In4TeSe2S (P2/m)

This crystal was modelled from Ga4TeSe2S (P2/m; itself made from GaS by substitution) by replacing Ga by In.

HSE06+D3: hybrid DFT (VASP), gave the structure
G0W0@r2SCAN: many-body GW (VASP), at the HSE06+D3 geometry

Computing times, on virtual CPUs of a shared Intel Xeon server
Method | k-points | One run
HSE06+D3 (VASP) | 2×3×1 | 6.8 min on 16 CPUs
r2SCAN+D3(BJ) (VASP) | 4×7×2 | 3.3 min on 16 CPUs
r2SCANh (VASP) | 2×4×1 | 6 min on 16 CPUs
G0W0@r2SCAN (VASP) | 2×4×1 | 58 min on 16 CPUs
evGW0@r2SCAN (VASP) | 2×3×1 | 21 min on 16 CPUs
One run is the wall time to compute the 16-atom cell from scratch, at fixed geometry with those k-points, plus any analysis of its bands, orbitals and charges, which differs between methods. Semilocal runs correct the energies, forces and stresses of HSE06+D3 (VASP) for a coarse k-mesh, and a single run's time leaves them out.

The G0W0@r2SCAN gap is rough, as its basis and k-mesh aren't fully converged. Spin-orbit coupling is left out of the properties listed below, though the crystal holds Te. HSE06+D3 (VASP): In tests on layered crystals, this functional mostly had a layer's own lattice within 1%, but put the layers 2 to 3% too far apart. The HSE06+D3 k-mesh is coarse, which can put its gap about 0.1 eV off.

Band gap (eV): HSE06+D3 gives 1.27, G0W0@r2SCAN gives 1.43
Volume per atom (Å³): HSE06+D3 gives 30.96

In HSE06+D3 the gap is direct. The self-consistent evGW0@r2SCAN in the program VASP gives a band gap of 1.46 eV. Rev-vdW-DF2 in the program VASP disagrees on the band gap, giving 0.25 eV. Local-orbital PBEsol+D3(BJ) in the program SIESTA disagrees on the band gap, giving 0.46 eV.

At 0 K, the machine-learned potential PET-MAD-S 1.6+D3(BJ) finds no imaginary vibration in a supercell of 64 atoms.

The crystal is monoclinic (P2/m). Its primitive cell in extended XYZ format, in Å:
16
Lattice="7.0162 0 0.0493 0 4.0668 0 0.1239 0 17.3596" pbc="T T T"
S 2.355 0 10.411
S 4.785 0 6.997
In 2.479 0 5.924
In 1.137 2.033 14.237
In 1.202 2.033 11.449
In 2.455 0 3.135
In 5.938 2.033 5.96
In 4.685 0 14.274
In 4.662 0 11.485
In 6.003 2.033 3.172
Se 1.283 2.033 7.142
Se 1.311 2.033 1.904
Se 5.829 2.033 15.504
Se 5.858 2.033 10.267
Te 2.306 0 15.76
Te 4.835 0 1.648